Relaxed structures: Si5Ge3Sn2

Biaxial strain was applied to Si5Ge3Sn2 in the (0001) plane. Positive strain is tensile. Indices refer to the conventional cell of the ordered crystal (R3m). The atoms and the rest of the lattice relaxed, so that the only stress is the imposed one.

Si5Ge3Sn2 (R3m), relaxed in PBE (VASP):
{"group": "R3m", "cell": {"a": 4.081, "c": 50.38}, "sites": [["Ge", "3a", 0, 0, 0.1978], ["Ge", "3a", 0, 0, 0.3469], ["Ge", "3a", 0, 0, 0.3962], ["Si", "3a", 0, 0, 0.1499], ["Si", "3a", 0, 0, 0.6041], ["Si", "3a", 0, 0, 0.8025], ["Si", "3a", 0, 0, 0.9515], ["Si", "3a", 0, 0, 0.9985], ["Sn", "3a", 0, 0, 0.5521], ["Sn", "3a", 0, 0, 0.7504]]}

Si5Ge3Sn2 (R3m), -0.75% biaxial strain in the (0001) plane, relaxed in PBE (VASP):
{"group": "R3m", "cell": {"a": 4.05, "c": 50.555}, "sites": [["Ge", "3a", 0, 0, 0.1976], ["Ge", "3a", 0, 0, 0.347], ["Ge", "3a", 0, 0, 0.396], ["Si", "3a", 0, 0, 0.15], ["Si", "3a", 0, 0, 0.604], ["Si", "3a", 0, 0, 0.8025], ["Si", "3a", 0, 0, 0.9516], ["Si", "3a", 0, 0, 0.9984], ["Sn", "3a", 0, 0, 0.5522], ["Sn", "3a", 0, 0, 0.7506]]}

Si5Ge3Sn2 (R3m), +0.75% biaxial strain in the (0001) plane, relaxed in PBE (VASP):
{"group": "R3m", "cell": {"a": 4.111, "c": 50.22}, "sites": [["Ge", "3a", 0, 0, 0.6037], ["Ge", "3a", 0, 0, 0.6531], ["Ge", "3a", 0, 0, 0.8021], ["Si", "3a", 0, 0, 0.0014], ["Si", "3a", 0, 0, 0.0486], ["Si", "3a", 0, 0, 0.1974], ["Si", "3a", 0, 0, 0.3959], ["Si", "3a", 0, 0, 0.8501], ["Sn", "3a", 0, 0, 0.2497], ["Sn", "3a", 0, 0, 0.4481]]}

Si5Ge3Sn2 (R3m), +1.5% biaxial strain in the (0001) plane, relaxed in PBE (VASP):
{"group": "R3m", "cell": {"a": 4.142, "c": 50.073}, "sites": [["Ge", "3a", 0, 0, 0.6035], ["Ge", "3a", 0, 0, 0.6531], ["Ge", "3a", 0, 0, 0.802], ["Si", "3a", 0, 0, 0.0013], ["Si", "3a", 0, 0, 0.0486], ["Si", "3a", 0, 0, 0.1973], ["Si", "3a", 0, 0, 0.3958], ["Si", "3a", 0, 0, 0.8502], ["Sn", "3a", 0, 0, 0.2498], ["Sn", "3a", 0, 0, 0.4483]]}

Si5Ge3Sn2 (R3m), +1.5% biaxial strain in the (0001) plane, other dimensions held, relaxed in PBE (VASP):
{"group": "R3m", "cell": {"a": 4.142, "c": 50.38}, "sites": [["Ge", "3a", 0, 0, 0.6036], ["Ge", "3a", 0, 0, 0.6531], ["Ge", "3a", 0, 0, 0.802], ["Si", "3a", 0, 0, 0.0014], ["Si", "3a", 0, 0, 0.0486], ["Si", "3a", 0, 0, 0.1974], ["Si", "3a", 0, 0, 0.3959], ["Si", "3a", 0, 0, 0.8501], ["Sn", "3a", 0, 0, 0.2498], ["Sn", "3a", 0, 0, 0.4482]]}
